Magnetic moments of Rb2Cr2O3F2 (Cm)

The starting structure is that of K2Al2O3F2 (C2/m), with Al replaced by Cr, and K replaced by Rb.

Method
VASP relaxed the atoms and the lattice in PBE+U, with PBE PAW potentials (O, F, Cr_pv, Rb_sv), a 520 eV cutoff, Gaussian smearing of 0.05 eV, U = 3.7 eV on Cr d and 3×3×3 k-points along the computed cell's own vectors. r2SCAN was run once at that geometry, with no U, from the same starting spins. Its potential for Cr has the 3p shell in the core. The spins are collinear and spin–orbit coupling is left out, so no moment has an orbital part. An atom's moment is the part within a sphere round it, so the atoms' moments needn't add up to the cell's. In a test, such moments on V to Ni lay typically 0.2 to 0.4 μB from measured ordered moments. In a test, a search of spin orders like the one below ended with antiparallel spins for three in four known antiferromagnets, and with parallel ones for seven in eight ferromagnets.

Computing times, on virtual CPUs of a shared server
Method | k-points | Work | Runs | Total CPU time
PBE+U (VASP) | 3×3×3 | 1 cell of 18 atoms, relaxed | 18 | 6.8 h
r2SCAN (VASP) | 3×3×3 | 1 cell of 18 atoms, fixed geometry | 1 | 68 min
A total includes any relaxation, mostly from another method's geometry, and further runs for band edges, spin states, other properties or references, whose cells and meshes can differ.

A machine-learned potential finds that the relaxed structure, once disturbed, distorts and gains about 12 meV per atom or more. The relaxed crystal lies within 0.1 Å of the higher symmetry C2/m. In a test of crystals so near a higher symmetry, about one in twenty had stopped over 1 meV per atom short of its minimum. The PBE+U formation energy is against the pure elements, each relaxed by the same method but with no U on Cr. It includes the fitted corrections of Wang et al. (2021) that the Materials Project uses: −0.687 eV for each O, −0.462 eV for each F and −1.999 eV for each Cr. In a test on known compounds, such values lay typically 0.05 eV per atom from measured enthalpies, and over 0.18 in one case of ten. It doesn't show whether the crystal is stable against other compounds.

Results
Property | Method and value
Net spin moment of the 18-atom cell | PBE+U gives 0.00 μB, r2SCAN gives 0.00 μB
Formation energy | PBE+U gives −2.273 eV/atom
Volume | PBE+U gives 19.63 Å³ per atom

In PBE+U the state given has antiparallel spins that cancel, and a gap at the computed k-points. Its spins started with sizes of 4 μB on Cr. The crystal was first relaxed from a start with parallel spins, and two other patterns of signs were then tried at that geometry. The lower lay 29 meV per atom of Cr below the first state, so it was relaxed in its turn and is the one given. The first had parallel spins, with a net moment of 12.00 μB for this cell. An order that wasn't tried may lie lower. The relaxation kept the symmetry of the atoms and their starting spins. Any distortions of under 0.02 Å were then averaged out. The crystal started in the space group C2/m and ended in Cm. That change may belong to this one state at 0 K, and need not be seen in a sample.

Structure
The crystal is monoclinic, Cm (No. 8), with a = 11.897 Å, b = 8.486 Å, c = 7.029 Å, β = 95.2°. These and the sites are of the conventional cell, and the computed one has 18 atoms.

Element | Site | Position | Spin moment in PBE+U (μB) | Spin moment in r2SCAN (μB)
O | 4b | 0.2494, 0.2476, 0.9979 | 0.00 | 0.00
O | 2a | 0.8678, 0, 0.7598 | 0.09 | 0.09
O | 4b | 0, 0.2725, 0.0006 | 0.00 | 0.00
O | 2a | 0.1317, 0, 0.2426 | −0.09 | −0.09
F | 4b | 0.1222, 0.3080, 0.4002 | 0.03 | 0.04
F | 4b | 0.3779, 0.1928, 0.5984 | −0.03 | −0.04
Cr | 4b | 0.1296, 0.2017, 0.1436 | 2.85 | 2.72
Cr | 4b | 0.3705, 0.2977, 0.8571 | −2.86 | −2.73
Rb | 2a | 0.8322, 0, 0.3604 | 0.00 | 0.00
Rb | 2a | 0.5850, 0, 0.7269 | 0.00 | 0.00
Rb | 2a | 0.4148, 0, 0.2726 | 0.00 | 0.00
Rb | 2a | 0.1694, 0, 0.6423 | 0.00 | 0.00